Trigonal Mg2Cd3SeTe4 from first principles

This crystal was modelled from Mg2Zn3SeTe4 (R3m; itself made from ZnTe by substitution) by replacing Zn by Cd.

PBE: plane-wave DFT (VASP), gave the structure
mBJ: DFT with a model potential (VASP), at the PBE geometry
PET-OMAD-S+D3(BJ): machine-learned potential, relaxed for itself

Computing times, on virtual CPUs of a shared server
Method | k-points | One run
PBE (VASP) | 7×7×7 | 1.8 min on 4 CPUs
mBJ (VASP) | 7×7×7 | 6.5 min on 4 CPUs
PET-OMAD-S+D3(BJ) | n/a | under 1 s on 1 CPU
One run is the wall time to compute the 10-atom cell from scratch, at fixed geometry with those k-points, plus any analysis of its bands, orbitals and charges, which differs between methods.

Spin-orbit coupling is left out of the properties listed below, though the crystal holds Te.

Trigonal, R3m (No. 160, hexagonal axes), with a = 4.594 Å, c = 55.996 Å
Mg 3a (0, 0, 0.5022), 3a (0, 0, 0.2967)
Cd 3a (0, 0, 0.6976), 3a (0, 0, 0.1002), 3a (0, 0, 0.9031)
Se 3a (0, 0, 0.2504)
Te 3a (0, 0, 0.0493), 3a (0, 0, 0.4519), 3a (0, 0, 0.8520), 3a (0, 0, 0.6466)

Band gap (eV): PBE gives 0.61, mBJ gives 1.61
Formation energy (eV/atom): PBE gives −0.659, PET-OMAD-S+D3(BJ) gives −0.505
Volume per atom (Å³): PBE gives 34.11, PET-OMAD-S+D3(BJ) gives 31.32
Bulk modulus (GPa): PET-OMAD-S+D3(BJ) gives 44
Harmonic-mean electron mass (m_e): PBE gives 0.097, mBJ gives 0.204
Harmonic-mean hole mass (m_e): PBE gives 0.26, mBJ gives 0.46

In PBE the gap is direct; the valence edge is mainly Te p. Local-orbital PBE in the program CP2K has no result, as it failed a test of convergence.

At 0 K, PET-OMAD-S+D3(BJ) finds no imaginary vibration in a supercell of 40 atoms.